Relaxed structures: Eu2AuGe

Shear strain was applied to Eu2AuGe between [001] and [110]. The strain is the decrease of the right angle between them, in hundredths of a radian. Indices refer to the conventional cell of the ordered crystal (Fm-3m). Only the atoms relaxed in the strained cells.

Eu2AuGe (Fm-3m), spin-polarized, relaxed in PBEsol (VASP):
{"group": "Fm-3m", "cell": {"a": 7.287}, "sites": [["Au", "4b", 0, 0, 0.5], ["Eu", "8c", 0.25, 0.25, 0.25], ["Ge", "4a", 0, 0, 0]]}

Eu2AuGe (Fm-3m), +0.75% shear strain between [001] and [110], spin-polarized, relaxed in PBEsol (VASP):
{"group": "C2/m", "cell": {"a": 8.893, "b": 5.152, "c": 5.152, "beta": 124.98}, "sites": [["Au", "2d", 0, 0.5, 0.5], ["Eu", "4i", 0.25, 0.5, 0.25], ["Ge", "2a", 0, 0, 0]]}

Eu2AuGe (Fm-3m), +1.5% shear strain between [001] and [110], spin-polarized, relaxed in PBEsol (VASP):
{"group": "C2/m", "cell": {"a": 8.861, "b": 5.152, "c": 5.153, "beta": 124.69}, "sites": [["Au", "2d", 0, 0.5, 0.5], ["Eu", "4i", 0.25, 0.5, 0.25], ["Ge", "2a", 0, 0, 0]]}

Eu2AuGe (Fm-3m), +2.25% shear strain between [001] and [110], spin-polarized, relaxed in PBEsol (VASP):
{"group": "C2/m", "cell": {"a": 8.83, "b": 5.152, "c": 5.153, "beta": 124.4}, "sites": [["Au", "2d", 0, 0.5, 0.5], ["Eu", "4i", 0.25, 0.5, 0.25], ["Ge", "2a", 0, 0, 0]]}
